ScAuPb (F-43m)

The starting structure is a calculated one, made by putting other elements into a structure from the Materials Project or the Crystallography Open Database and relaxing it with the learned potential PET-OMat.

We optimised the atoms and lattice with plane-wave r2SCAN in VASP, keeping the symmetry. We then ran RPA@r2SCAN (VASP) on the result. For comparison we relaxed it with PBEsol (VASP) and the machine-learned potential PET-MAD-S 1.6.

Computing times, on virtual CPUs of a shared Intel Xeon server
Method | k-points | One run
r2SCAN (VASP) | 11×11×11 | not given
r2SCAN (GPAW) | 11×11×11 | 2.8 min on 2 CPUs
PBEsol (VASP) | 11×11×11 | not given
rSCAN (GPAW) | 11×11×11 | 2.7 min on 2 CPUs
TM (VASP) | 11×11×11 | not given
HSE06 (VASP) | 10×10×10 | not given
RPA@r2SCAN (VASP) | n/a | not given
PET-MAD-S 1.6 | n/a | under 1 s on 1 CPU
One run is the wall time to compute the 3-atom cell from scratch, at fixed geometry with those k-points, plus any analysis of its bands, orbitals and charges, which differs between methods. HSE06 (VASP) takes its exact exchange from every second k-point along each axis. The RPA's time for a cell covers about twenty starts of its program, on the primitive cell and several k-meshes, which count as one run.

Spin-orbit coupling is left out of the properties listed below, though the crystal holds Pb. The RPA's numerical error is about 5 meV per atom in a crystal with a clear gap and 15 in one without, or at times three times that, so it doesn't resolve smaller differences.

{"space_group": "F-43m (No. 216)", "abc_angstrom": [6.583, 6.583, 6.583], "angles": [90, 90, 90], "sites": [["Sc", "4a", 0, 0, 0], ["Au", "4c", 0.25, 0.25, 0.25], ["Pb", "4b", 0, 0, 0.5]]}

At 0 K, r2SCAN finds no imaginary vibration at the zone centre.

Property | r2SCAN | PBEsol | RPA@r2SCAN | PET-MAD-S 1.6
Band gap (eV) | 0.15 | 0.07 | n/a | n/a
Formation energy (eV/atom) | −0.678 | −0.594 | −0.572 | −0.636
Volume per atom (Å³) | 23.77 | 23.22 | n/a | 23.78
Bulk modulus (GPa) | n/a | 89 | n/a | 82
Shear modulus (GPa) | n/a | 38 | n/a | 33
Debye temperature from elasticity (K) | n/a | 221 | n/a | 206
Highest TO phonon at Γ (cm⁻¹) | 182 | 184 | n/a | 185